Relaxed structures: YIn3

Biaxial strain was applied to YIn3 in the (001) plane. Positive strain is tensile. The atoms and the rest of the lattice relaxed, so that the only stress is the imposed one.

YIn3 (Pm-3m), +0.5% biaxial strain in the (001) plane, relaxed in LDA (VASP):
{"group": "P4/mmm", "cell": {"a": 4.537, "c": 4.501}, "sites": [["In", "1c", 0.5, 0.5, 0], ["In", "2e", 0, 0.5, 0.5], ["Y", "1a", 0, 0, 0]]}

YIn3 (Pm-3m), +0.5% biaxial strain in the (001) plane, relaxed in r2SCAN (our DFT code):
{"group": "P4/mmm", "cell": {"a": 4.639, "c": 4.602}, "sites": [["In", "1c", 0.5, 0.5, 0], ["In", "2e", 0, 0.5, 0.5], ["Y", "1a", 0, 0, 0]]}

YIn3 (Pm-3m), +1% biaxial strain in the (001) plane, relaxed in LDA (VASP):
{"group": "P4/mmm", "cell": {"a": 4.56, "c": 4.487}, "sites": [["In", "1c", 0.5, 0.5, 0], ["In", "2e", 0, 0.5, 0.5], ["Y", "1a", 0, 0, 0]]}

YIn3 (Pm-3m), +1.5% biaxial strain in the (001) plane, relaxed in PBEsol (our DFT code):
{"group": "P4/mmm", "cell": {"a": 4.634, "c": 4.522}, "sites": [["In", "1c", 0.5, 0.5, 0], ["In", "2e", 0, 0.5, 0.5], ["Y", "1a", 0, 0, 0]]}

YIn3 (Pm-3m), +1.5% biaxial strain in the (001) plane, relaxed in LDA (VASP):
{"group": "P4/mmm", "cell": {"a": 4.582, "c": 4.473}, "sites": [["In", "1c", 0.5, 0.5, 0], ["In", "2e", 0, 0.5, 0.5], ["Y", "1a", 0, 0, 0]]}

YIn3 (Pm-3m), +1.5% biaxial strain in the (001) plane, relaxed in r2SCAN (our DFT code):
{"group": "P4/mmm", "cell": {"a": 4.685, "c": 4.573}, "sites": [["In", "1c", 0.5, 0.5, 0], ["In", "2e", 0, 0.5, 0.5], ["Y", "1a", 0, 0, 0]]}

YIn3 (Pm-3m), +1.5% biaxial strain in the (001) plane, other dimensions held, relaxed in PBEsol (our DFT code):
{"group": "P4/mmm", "cell": {"a": 4.634, "c": 4.565}, "sites": [["In", "1c", 0.5, 0.5, 0], ["In", "2e", 0, 0.5, 0.5], ["Y", "1a", 0, 0, 0]]}

YIn3 (Pm-3m), +1.5% biaxial strain in the (001) plane, other dimensions held, relaxed in LDA (VASP):
{"group": "P4/mmm", "cell": {"a": 4.582, "c": 4.515}, "sites": [["In", "1c", 0.5, 0.5, 0], ["In", "2e", 0, 0.5, 0.5], ["Y", "1a", 0, 0, 0]]}

YIn3 (Pm-3m), +1.5% biaxial strain in the (001) plane, other dimensions held, relaxed in r2SCAN (our DFT code):
{"group": "P4/mmm", "cell": {"a": 4.685, "c": 4.616}, "sites": [["In", "1c", 0.5, 0.5, 0], ["In", "2e", 0, 0.5, 0.5], ["Y", "1a", 0, 0, 0]]}
